Crystal record: NaLiSrSiO4 (I-4)

This crystal was derived from Li2SrSiO4 (I-42m) by replacing 50% of the Li by Na in an ordered pattern.

HSE06: hybrid DFT (our DFT code), gave the structure
G0W0@HSE06: many-body GW (VASP), at the HSE06 geometry
r2SCAN: meta-GGA DFT (our DFT code), relaxed for itself

Computing times, on virtual CPUs of a shared AMD EPYC server
Method | k-points | One run
HSE06 (our DFT code) | 6×6×6 | 39 s on 2 CPUs
HSE06 (VASP) | 3×3×3 | not given
r2SCAN (our DFT code) | 6×6×6 | 26 s on 1 CPU
MS2 (VASP) | 6×6×6 | not given
OFR2 (VASP) | 6×6×6 | not given
HISS (our DFT code) | 3×3×3 | 28 s on 1 CPU
G0W0@HSE06 (VASP) | 4×4×4 | not given
evGW@r2SCAN (VASP) | 4×4×4 | not given
RPA@r2SCAN (VASP) | n/a | not given
G0W0+BSE (VASP) | 6×6×6 | not given
One run is the wall time to compute the 8-atom cell from scratch, at fixed geometry with those k-points, plus any analysis of its bands, orbitals and charges, which differs between methods. Semilocal runs correct the energies, forces and stresses of HSE06 (VASP) and HISS (our DFT code) for a coarse k-mesh, and a single run's time leaves them out. The time of a method with +BSE in its name includes its semilocal bands and screening, but not the run whose gap it borrows. The RPA's time for a cell covers about twenty starts of its program, on the primitive cell and several k-meshes, which count as one run.

The G0W0@HSE06 gap is rough, as its basis and k-mesh aren't fully converged.

Method | Band gap (eV) | Formation energy (eV/atom) | Volume per atom (Å³) | Harmonic-mean electron mass (m_e)
HSE06 | 6.36 | −2.648 | 11.97 | n/a
G0W0@HSE06 | 7.85 | n/a | n/a | n/a
r2SCAN | 5.37 | −2.793 | 11.92 | 0.454

In HSE06 the gap is indirect; the conduction edge is mainly O s, Na s and Sr s. evGW@r2SCAN tends to overestimate gaps. The self-consistent evGW@r2SCAN in the program VASP gives a band gap of 8.24 eV. Excitons were added by the Bethe-Salpeter equation (G0W0+BSE, in VASP), on PBEsol bands moved rigidly to the gap of G0W0@HSE06. In tests, such excitons' binding energies lay up to 35% above those of published calculations. The ions are held still. In a polar crystal their screening weakens the real binding, at times severalfold if it is well under 1 eV. The equation's k-mesh and limited bands can put its refractive index 5% off, or 10% near the absorption edge. Too narrow a borrowed gap puts the excitons too low by as much, and an index too high. In G0W0+BSE, the lowest direct exciton's binding energy is 0.77 eV, the lowest bright exciton's energy is 7.47 eV and the mean refractive index at 589 nm is 1.70. The binding energy counts from the smallest direct gap, and that exciton is bright. The cohesive energies that follow leave out zero-point motion and spin-orbit coupling. Auxiliary-field quantum Monte Carlo (AFQMC, in our DFT code with VASP) gives a cohesive energy of 5.36 ± 0.07 eV/atom at the HSE06 geometry, while PBEsol gives 5.50, r2SCAN gives 5.33, Hartree-Fock gives 3.66 and the RPA on Hartree-Fock's orbitals gives 5.03.

At 0 K, HSE06 finds no imaginary vibration at the zone centre. Its HSE06 energy of mixing from Li2SrSiO4 and Na2SrSiO4 in the I-42m structure is −13 meV/atom. The RPA's numerical error is about 5 meV per atom in a crystal with a clear gap and 15 in one without, or at times three times that, so it doesn't resolve smaller differences. In RPA@r2SCAN (VASP), at the HSE06 geometry, this crystal's formation energy from the elements is −2.848 eV/atom, and its energy of mixing from Li2SrSiO4 and Na2SrSiO4 in the I-42m structure is −13.3 meV/atom.

The crystal is tetragonal (I-4). Its primitive cell in JSON:
{"lattice_angstrom": [[-2.6705, 2.6705, 3.3583], [2.6705, -2.6705, 3.3583], [2.6705, 2.6705, -3.3583]], "species": ["Na", "Li", "O", "O", "O", "O", "Si", "Sr"], "fractional": [[0.75, 0.25, 0.5], [0.25, 0.75, 0.5], [0.52, 0.5634, 0.3573], [0.4366, 0.794, 0.9566], [0.206, 0.1626, 0.6427], [0.8374, 0.48, 0.0434], [0.5, 0.5, 0.0], [0.0, 0.0, 0.0]]}